Relaxed structures: MnSi

In MnSi, a fraction x of the Si atoms was replaced by Ge. Every composition used one cell of 16 atoms with 8 of these sites, and the atoms and the lattice relaxed.

MnSi (P213), spin-polarized, relaxed in PBEsol:
{"group": "P2_13", "cell": {"a": 4.471}, "sites": [["Mn", "4a", 0.1129, 0.1129, 0.1129], ["Si", "4a", 0.0954, 0.5954, 0.9046]]}

Mn4Si3Ge (R3), spin-polarized, relaxed in PBEsol:
{"group": "R3", "cell": {"a": 6.365, "c": 7.866}, "sites": [["Ge", "3a", 0, 0, 0.4044], ["Mn", "3a", 0, 0, 0.1096], ["Mn", "9b", 0.0891, 0.679, 0.2973], ["Si", "9b", 0.0409, 0.2678, 0.8647]]}

Mn4Si3Ge (R3), spin-polarized, relaxed in r2SCAN (doubtful):
{"group": "R3", "cell": {"a": 6.489, "c": 8.035}, "sites": [["Ge", "3a", 0, 0, 0.4042], ["Mn", "3a", 0, 0, 0.1085], ["Mn", "9b", 0.0911, 0.6816, 0.2982], ["Si", "9b", 0.0409, 0.2672, 0.8643]]}

Mn2SiGe (P21), spin-polarized, relaxed in PBEsol:
{"group": "P2_1", "cell": {"a": 4.555, "b": 4.554, "c": 4.558, "beta": 90.7}, "sites": [["Ge", "2a", 0.3425, 0.9049, 0.9039], ["Mn", "2a", 0.1323, 0.3867, 0.8808], ["Mn", "2a", 0.36, 0.115, 0.391], ["Si", "2a", 0.1543, 0.5934, 0.409]]}

Mn4SiGe3 (R3), spin-polarized, relaxed in PBEsol:
{"group": "R3", "cell": {"a": 6.52, "c": 7.913}, "sites": [["Ge", "9b", 0.1027, 0.3942, 0.8018], ["Mn", "3a", 0, 0, 0.8816], ["Mn", "9b", 0.0173, 0.7596, 0.3734], ["Si", "3a", 0, 0, 0.5926]]}

Mn4SiGe3 (R3), spin-polarized, relaxed in r2SCAN (doubtful):
{"group": "R3", "cell": {"a": 6.698, "c": 8.117}, "sites": [["Ge", "9b", 0.1029, 0.3941, 0.8016], ["Mn", "3a", 0, 0, 0.8831], ["Mn", "9b", 0.0197, 0.7598, 0.3733], ["Si", "3a", 0, 0, 0.592]]}
